Relaxed structures: BiSb3Te6

In BiSb3Te6, every Te atom was replaced by S or Se. Each began in the structure of BiSb3Te6, and the atoms and the lattice relaxed within its symmetry.

BiSb3Te6 (Pm), relaxed in rVV10 (our DFT code):
{"group": "Pm", "cell": {"a": 7.653, "b": 4.414, "c": 10.586, "beta": 103.94}, "sites": [["Bi", "1b", 0.8965, 0.5, 0.1933], ["Sb", "1a", 0.4037, 0, 0.2017], ["Sb", "1a", 0.6041, 0, 0.8078], ["Sb", "1b", 0.0982, 0.5, 0.796], ["Te", "1a", 0.0004, 0, 0.9954], ["Te", "1a", 0.2125, 0, 0.6335], ["Te", "1a", 0.7825, 0, 0.3681], ["Te", "1b", 0.2943, 0.5, 0.3664], ["Te", "1b", 0.4963, 0.5, 0.9992], ["Te", "1b", 0.7116, 0.5, 0.6386]]}

BiSb3Te6 (Pm), relaxed in SCAN+rVV10 (VASP):
{"group": "Pm", "cell": {"a": 7.48, "b": 4.313, "c": 10.493, "beta": 103.78}, "sites": [["Bi", "1b", 0.8977, 0.5, 0.1935], ["Sb", "1a", 0.4001, 0, 0.1945], ["Sb", "1a", 0.603, 0, 0.8093], ["Sb", "1b", 0.1004, 0.5, 0.8018], ["Te", "1a", 0.0012, 0, 0.9955], ["Te", "1a", 0.2132, 0, 0.637], ["Te", "1a", 0.7801, 0, 0.3653], ["Te", "1b", 0.2952, 0.5, 0.3628], ["Te", "1b", 0.4964, 0.5, 0.9988], ["Te", "1b", 0.7127, 0.5, 0.6415]]}

BiSb3Te6 (Pm), relaxed in HSE06+D3(BJ) (our DFT code):
{"group": "Pm", "cell": {"a": 7.337, "b": 4.23, "c": 10.244, "beta": 103.8}, "sites": [["Bi", "1b", 0.8966, 0.5, 0.1936], ["Sb", "1a", 0.4028, 0, 0.2001], ["Sb", "1a", 0.6041, 0, 0.808], ["Sb", "1b", 0.0996, 0.5, 0.7973], ["Te", "1a", 0.0015, 0, 0.9945], ["Te", "1a", 0.2116, 0, 0.6314], ["Te", "1a", 0.7824, 0, 0.3708], ["Te", "1b", 0.2961, 0.5, 0.3684], ["Te", "1b", 0.4947, 0.5, 0.9987], ["Te", "1b", 0.7106, 0.5, 0.6372]]}

BiSb3S6 (Pm), relaxed in SCAN+rVV10 (VASP):
{"group": "Pm", "cell": {"a": 6.925, "b": 3.905, "c": 9.567, "beta": 104.05}, "sites": [["Bi", "1b", 0.8887, 0.5, 0.1908], ["S", "1a", 0.2001, 0, 0.6423], ["S", "1a", 0.7594, 0, 0.3528], ["S", "1a", 0.9814, 0, 0.9941], ["S", "1b", 0.299, 0.5, 0.3528], ["S", "1b", 0.512, 0.5, 0.0008], ["S", "1b", 0.7327, 0.5, 0.6566], ["Sb", "1a", 0.4043, 0, 0.2045], ["Sb", "1a", 0.6219, 0, 0.8171], ["Sb", "1b", 0.1004, 0.5, 0.7883]]}

BiSb3S6 (Pm), relaxed in LDA (CP2K):
{"group": "Pm", "cell": {"a": 6.77, "b": 3.891, "c": 9.115, "beta": 104.32}, "sites": [["Bi", "1b", 0.8975, 0.5, 0.1988], ["S", "1a", 0.2073, 0, 0.6321], ["S", "1a", 0.7749, 0, 0.3696], ["S", "1a", 0.9944, 0, 0.9948], ["S", "1b", 0.3015, 0.5, 0.3684], ["S", "1b", 0.5017, 0.5, 0.9985], ["S", "1b", 0.7166, 0.5, 0.6379], ["Sb", "1a", 0.405, 0, 0.2062], ["Sb", "1a", 0.6044, 0, 0.8032], ["Sb", "1b", 0.0967, 0.5, 0.7906]]}

BiSb3Se6 (Pm), relaxed in rVV10 (our DFT code):
{"group": "Pm", "cell": {"a": 7.207, "b": 4.153, "c": 9.874, "beta": 104.06}, "sites": [["Bi", "1b", 0.8968, 0.5, 0.1951], ["Sb", "1a", 0.406, 0, 0.207], ["Sb", "1a", 0.6049, 0, 0.8062], ["Sb", "1b", 0.0964, 0.5, 0.7906], ["Se", "1a", 0.21, 0, 0.6332], ["Se", "1a", 0.7789, 0, 0.3672], ["Se", "1a", 0.9969, 0, 0.9951], ["Se", "1b", 0.297, 0.5, 0.367], ["Se", "1b", 0.499, 0.5, 0.9992], ["Se", "1b", 0.7139, 0.5, 0.6395]]}

BiSb3Se6 (Pm), relaxed in LDA (VASP):
{"group": "Pm", "cell": {"a": 6.987, "b": 4.026, "c": 9.512, "beta": 104.21}, "sites": [["Bi", "1b", 0.8985, 0.5, 0.1985], ["Sb", "1a", 0.4038, 0, 0.204], ["Sb", "1a", 0.6021, 0, 0.8033], ["Sb", "1b", 0.0977, 0.5, 0.793], ["Se", "1a", 0.0001, 0, 0.9947], ["Se", "1a", 0.2098, 0, 0.6284], ["Se", "1a", 0.7809, 0, 0.3738], ["Se", "1b", 0.2995, 0.5, 0.3717], ["Se", "1b", 0.4967, 0.5, 0.9986], ["Se", "1b", 0.7109, 0.5, 0.6339]]}

BiSb3Se6 (Pm), relaxed in HSE06+D3(BJ) (our DFT code):
{"group": "Pm", "cell": {"a": 6.952, "b": 3.99, "c": 9.717, "beta": 103.81}, "sites": [["Bi", "1b", 0.8946, 0.5, 0.193], ["Sb", "1a", 0.4053, 0, 0.2047], ["Sb", "1a", 0.6101, 0, 0.8102], ["Sb", "1b", 0.0986, 0.5, 0.7918], ["Se", "1a", 0.208, 0, 0.6357], ["Se", "1a", 0.774, 0, 0.3644], ["Se", "1a", 0.9945, 0, 0.9942], ["Se", "1b", 0.2975, 0.5, 0.3632], ["Se", "1b", 0.5, 0.5, 0.9992], ["Se", "1b", 0.7174, 0.5, 0.6437]]}
